Crystal record: CaInAs (P63/mmc)

This crystal was built from CaAuAs (P63/mmc) by replacing Au by Ag, then replacing Ag by In.

Method
The geometry is from PBEsol (GPAW, 550 eV cutoff) under symmetry constraints. Values from the machine-learned potential PET-MAD-S 1.6 and PBE (VASP) follow a separate relaxation.

Computing times, on virtual CPUs of a shared server
Method | k-points | One run
PBEsol (GPAW) | 9×9×5 | 2.5 min on 2 CPUs
PBE (VASP) | 9×9×5 | not given
r2SCAN (VASP) | 9×9×5 | not given
HSE06 (VASP) | 5×5×3 | not given
PET-MAD-S 1.6 | n/a | under 1 s on 1 CPU
One run is the wall time to compute the 6-atom cell from scratch, at fixed geometry with those k-points, plus any analysis of its bands, orbitals and charges, which differs between methods.

The cell's proportions changed by 27% as it relaxed. A machine-learned potential finds that this structure, once disturbed, distorts and gains at least 168 meV per atom. The density of states is a broadened average over interpolated bands, and can be 20% or more from the value at the Fermi level itself.

Structure
{"space_group": "P63/mmc (No. 194)", "abc_angstrom": [4.997, 4.997, 6.816], "angles": [90, 90, 120], "sites": [["Ca", "2a", 0, 0, 0], ["As", "2c", 0.3333, 0.6667, 0.25], ["In", "2d", 0.6667, 0.3333, 0.25]]}

Properties
Property | Method and value
Formation energy (eV/atom) | PBEsol gives −0.466, PET-MAD-S 1.6 gives −0.483, PBE gives −0.451
Volume per atom (Å³) | PBEsol gives 24.57, PET-MAD-S 1.6 gives 25.49, PBE gives 26.15
Density of states at E_F (states/eV per atom) | PBEsol gives 0.52, PBE gives 0.49
Highest phonon at Γ (cm⁻¹) | PBEsol gives 221, PET-MAD-S 1.6 gives 201

It has no band gap in PBEsol. With 12×12×6 k-points in place of 9×9×5, PBEsol gives a density of states at E_F of 0.42 states/eV per atom.

Stability
At 0 K, PBEsol finds no imaginary vibration at the zone centre, though PET-MAD-S 1.6 finds it unstable against strain.